Computed properties of K2SnWO6 (Fm-3m)

This crystal was built from Li2SnWO6 (R3; itself made from LiTaO3 by substitution) by replacing Li by K.

We optimised the atoms and lattice with plane-wave r2SCAN in VASP, keeping the symmetry. For comparison we relaxed it with PBEsol (VASP) and the machine-learned potential PET-OMat-S.

Computing times, on virtual CPUs of a shared Intel Xeon server
Method | k-points | One run
r2SCAN (VASP) | 7×7×7 | 5.8 min on 1 CPU
PBEsol (VASP) | 7×7×7 | 2.6 min on 1 CPU
LAK (VASP) | 7×7×7 | 3.4 min on 2 CPUs
PET-OMat-S | n/a | under 1 s on 1 CPU
One run is the wall time to compute the 10-atom cell from scratch, at fixed geometry with those k-points, plus any analysis of its bands, orbitals and charges, which differs between methods.

Spin-orbit coupling is left out of the properties listed below, though the crystal holds W.

The crystal is cubic, Fm-3m (No. 225), with a = 7.981 Å. Its sites are K 8c (1/4, 1/4, 1/4); O 24e (0, 0, 0.241); Sn 4b (0, 0, 1/2); W 4a (0, 0, 0). Sn has 6 O at 2.07 Å; W has 6 O at 1.93 Å.

Property | Method and value
Band gap (eV) | r2SCAN gives 3.35, PBEsol gives 2.84
Formation energy (eV/atom) | r2SCAN gives −2.193, PBEsol gives −2.057
Volume per atom (Å³) | r2SCAN gives 12.71, PBEsol gives 12.70, PET-OMat-S gives 13.23
Bulk modulus (GPa) | PET-OMat-S gives 154
Harmonic-mean electron mass (m_e) | PBEsol gives 0.335

In r2SCAN the gap is nearly direct; the valence edge is mainly O p; the conduction edge is mainly W d.

At 0 K, PET-OMat-S finds no imaginary vibration in a supercell of 80 atoms.